Relaxed structures: InGa3AsSb3

In InGa3AsSb3, every As atom was replaced by N or P. Each began in the structure of InGa3AsSb3, and the atoms and the lattice relaxed within its symmetry.

InGa3NSb3 (R3m), relaxed in PBE (Quantum ESPRESSO):
{"group": "R3m", "cell": {"a": 8.323, "c": 10.289}, "sites": [["Ga", "9b", 0.0604, 0.5302, 0.4896], ["In", "3a", 0, 0, 0.5335], ["N", "3a", 0, 0, 0.757], ["Sb", "9b", 0.0192, 0.5096, 0.7469]]}

InGa3PSb3 (R3m), held on the lattice of InGa3AsSb3, relaxed in PBE (Quantum ESPRESSO):
{"group": "R3m", "cell": {"a": 8.765, "c": 10.762}, "sites": [["Ga", "9b", 0.0185, 0.5092, 0.496], ["In", "3a", 0, 0, 0.5136], ["P", "3a", 0, 0, 0.7584], ["Sb", "9b", 0.0108, 0.5054, 0.7467]]}
